Relaxed structures: TaMoN2

In TaMoN2, a fraction x of the N atoms was replaced by C. Every composition used one cell of 12 atoms with 6 of these sites, and the atoms and the lattice relaxed.

TaMoN2 (P2), relaxed in r2SCAN:
{"group": "P2", "cell": {"a": 2.862, "b": 5.024, "c": 2.903, "beta": 90.03}, "sites": [["Mo", "1b", 0, 0.5028, 0.5], ["N", "1c", 0.5, 0.3385, 0], ["N", "1d", 0.5, 0.8457, 0.5], ["Ta", "1a", 0, 0.0091, 0]]}

TaMoN2 (P2), relaxed in PBEsol:
{"group": "P2", "cell": {"a": 2.845, "b": 5.001, "c": 2.888, "beta": 90.04}, "sites": [["Mo", "1b", 0, 0.5035, 0.5], ["N", "1c", 0.5, 0.3395, 0], ["N", "1d", 0.5, 0.8442, 0.5], ["Ta", "1a", 0, 0.009, 0]]}

TaMoN2 (P2), relaxed in r2SCAN+SOC:
{"group": "P2", "cell": {"a": 2.861, "b": 5.023, "c": 2.902, "beta": 90.02}, "sites": [["Mo", "1b", 0, 0.5028, 0.5], ["N", "1c", 0.5, 0.3384, 0], ["N", "1d", 0.5, 0.8458, 0.5], ["Ta", "1a", 0, 0.0091, 0]]}

TaMoN2 (P2), relaxed in HSE06:
{"group": "P2", "cell": {"a": 2.846, "b": 4.996, "c": 2.891, "beta": 90.03}, "sites": [["Mo", "1b", 0, 0.5026, 0.5], ["N", "1c", 0.5, 0.3396, 0], ["N", "1d", 0.5, 0.8447, 0.5], ["Ta", "1a", 0, 0.0092, 0]]}

Ta3Mo3CN5 (P2), relaxed in PBEsol:
{"group": "P2", "cell": {"a": 4.059, "b": 5.013, "c": 6.37, "beta": 107.15}, "sites": [["C", "1c", 0.5, 0.1651, 0], ["Mo", "1b", 0, 0.4934, 0.5], ["Mo", "2e", 0.3343, 0.4938, 0.1669], ["N", "1d", 0.5, 0.6576, 0.5], ["N", "2e", 0.1652, 0.6594, 0.8318], ["N", "2e", 0.1683, 0.1572, 0.334], ["Ta", "1a", 0, 0.992, 0], ["Ta", "2e", 0.3324, 0.9915, 0.6669]]}

Ta3Mo3CN5 (P2), relaxed in HSE06:
{"group": "P2", "cell": {"a": 4.06, "b": 5.013, "c": 6.368, "beta": 107.02}, "sites": [["C", "1c", 0.5, 0.1648, 0], ["Mo", "1b", 0, 0.4934, 0.5], ["Mo", "2e", 0.3344, 0.494, 0.1668], ["N", "1d", 0.5, 0.6573, 0.5], ["N", "2e", 0.1652, 0.6593, 0.832], ["N", "2e", 0.1684, 0.1573, 0.3342], ["Ta", "1a", 0, 0.9922, 0], ["Ta", "2e", 0.3325, 0.9914, 0.6671]]}

Ta3Mo3C4N2 (P2), relaxed in PBEsol:
{"group": "P2", "cell": {"a": 4.077, "b": 5.065, "c": 6.38, "beta": 106.68}, "sites": [["C", "2e", 0.1655, 0.6537, 0.3349], ["C", "2e", 0.1657, 0.1658, 0.834], ["Mo", "1a", 0, 0.4916, 0], ["Mo", "2e", 0.3333, 0.4918, 0.6665], ["N", "1c", 0.5, 0.6587, 0], ["N", "1d", 0.5, 0.1602, 0.5], ["Ta", "1b", 0, 0.994, 0.5], ["Ta", "2e", 0.3345, 0.9922, 0.1671]]}

Ta3Mo3C4N2 (P2), relaxed in r2SCAN+SOC:
{"group": "P2", "cell": {"a": 4.098, "b": 5.094, "c": 6.408, "beta": 106.6}, "sites": [["C", "2e", 0.1657, 0.6549, 0.3348], ["C", "2e", 0.1658, 0.1647, 0.8338], ["Mo", "1a", 0, 0.4914, 0], ["Mo", "2e", 0.3328, 0.4923, 0.6663], ["N", "1c", 0.5, 0.66, 0], ["N", "1d", 0.5, 0.1588, 0.5], ["Ta", "1b", 0, 0.9936, 0.5], ["Ta", "2e", 0.3343, 0.9921, 0.167]]}

Ta3Mo3C4N2 (P2), relaxed in HSE06:
{"group": "P2", "cell": {"a": 4.078, "b": 5.07, "c": 6.381, "beta": 106.67}, "sites": [["C", "2e", 0.1653, 0.6536, 0.335], ["C", "2e", 0.1658, 0.1661, 0.834], ["Mo", "1a", 0, 0.4914, 0], ["Mo", "2e", 0.3331, 0.4922, 0.6665], ["N", "1c", 0.5, 0.6586, 0], ["N", "1d", 0.5, 0.1604, 0.5], ["Ta", "1b", 0, 0.9938, 0.5], ["Ta", "2e", 0.3345, 0.9917, 0.1671]]}

Ta3Mo3C5N (P2), relaxed in PBEsol:
{"group": "P2", "cell": {"a": 4.09, "b": 5.084, "c": 6.387, "beta": 106.32}, "sites": [["C", "1d", 0.5, 0.1672, 0.5], ["C", "2e", 0.1652, 0.6518, 0.3336], ["C", "2e", 0.1668, 0.1663, 0.8349], ["Mo", "1a", 0, 0.49, 0], ["Mo", "2e", 0.3341, 0.4913, 0.6666], ["N", "1c", 0.5, 0.6564, 0], ["Ta", "1b", 0, 0.9955, 0.5], ["Ta", "2e", 0.3331, 0.9918, 0.1669]]}

Ta3Mo3C5N (P2), relaxed in HSE06:
{"group": "P2", "cell": {"a": 4.094, "b": 5.087, "c": 6.386, "beta": 106.16}, "sites": [["C", "1d", 0.5, 0.168, 0.5], ["C", "2e", 0.1649, 0.6512, 0.3337], ["C", "2e", 0.167, 0.1666, 0.8351], ["Mo", "1a", 0, 0.4896, 0], ["Mo", "2e", 0.3341, 0.4911, 0.6664], ["N", "1c", 0.5, 0.6558, 0], ["Ta", "1b", 0, 0.9965, 0.5], ["Ta", "2e", 0.3325, 0.9919, 0.1667]]}

TaMoC2 (P2), relaxed in r2SCAN:
{"group": "P2", "cell": {"a": 2.846, "b": 5.139, "c": 2.983, "beta": 90.02}, "sites": [["C", "1c", 0.5, 0.6532, 0], ["C", "1d", 0.5, 0.1658, 0.5], ["Mo", "1b", 0, 0.4914, 0.5], ["Ta", "1a", 0, 0.9936, 0]]}

TaMoC2 (P2), relaxed in PBEsol:
{"group": "P2", "cell": {"a": 2.838, "b": 5.105, "c": 2.96, "beta": 90.02}, "sites": [["C", "1c", 0.5, 0.6522, 0], ["C", "1d", 0.5, 0.1669, 0.5], ["Mo", "1b", 0, 0.4914, 0.5], ["Ta", "1a", 0, 0.9934, 0]]}

TaMoC2 (P2), relaxed in r2SCAN+SOC:
{"group": "P2", "cell": {"a": 2.844, "b": 5.139, "c": 2.982, "beta": 90.01}, "sites": [["C", "1c", 0.5, 0.6534, 0], ["C", "1d", 0.5, 0.1657, 0.5], ["Mo", "1b", 0, 0.4913, 0.5], ["Ta", "1a", 0, 0.9935, 0]]}

TaMoC2 (P2), relaxed in HSE06:
{"group": "P2", "cell": {"a": 2.831, "b": 5.107, "c": 2.974, "beta": 90.02}, "sites": [["C", "1c", 0.5, 0.6512, 0], ["C", "1d", 0.5, 0.1673, 0.5], ["Mo", "1b", 0, 0.4911, 0.5], ["Ta", "1a", 0, 0.9943, 0]]}
